Computed properties of TaTi3Si4 (Pm)

TaTi3Si4 was derived from HfTi3Si4 (Pm; itself made from TiSi by substitution) by replacing Hf by Ta.

VASP relaxed the cell in PBEsol, with PBE PAW potentials (Si, Ti_sv, Ta_pv), a 450 eV cutoff, Gaussian smearing of 0.1 eV. A copy was also relaxed with the machine-learned potential PET-OMAD-S.

Computing times, on virtual CPUs of a shared server
Method | k-points | One run
PBEsol (VASP) | 8×11×6 | 3.1 min on 2 CPUs
LAK (VASP) | 8×11×6 | 5.6 min on 4 CPUs
PET-OMAD-S | n/a | under 1 s on 1 CPU
One run is the wall time to compute the 8-atom cell from scratch, at fixed geometry with those k-points, plus any analysis of its bands, orbitals and charges, which differs between methods.

The density of states is a broadened average over interpolated bands, and can be 20% or more from the value at the Fermi level itself.

data_TaTi3Si4
_symmetry_space_group_name_H-M 'Pm'
_symmetry_Int_Tables_number 6
_cell_length_a 4.977
_cell_length_b 3.644
_cell_length_c 6.439
_cell_angle_alpha 90
_cell_angle_beta 90.05
_cell_angle_gamma 90
loop_
_atom_site_label
_atom_site_fract_x
_atom_site_fract_y
_atom_site_fract_z
Si1 0.8601 0.5 0.5505
Si2 0.144 0 0.4573
Si3 0.3513 0 0.9535
Si4 0.6451 0.5 0.0382
Ti1 0.3726 0.5 0.6737
Ti2 0.8703 0 0.8253
Ti3 0.1282 0.5 0.1769
Ta1 0.6283 0 0.3246

At 0 K, PET-OMAD-S finds no imaginary vibration in a supercell of 64 atoms.

Formation energy (eV/atom): PBEsol gives −0.777, PET-OMAD-S gives −0.791
Volume per atom (Å³): PBEsol gives 14.60, PET-OMAD-S gives 14.59
Bulk modulus (GPa): PET-OMAD-S gives 157
Density of states at E_F (states/eV per atom): PBEsol gives 0.48

It has no band gap in PBEsol, and the states at the Fermi level are mainly Ti d.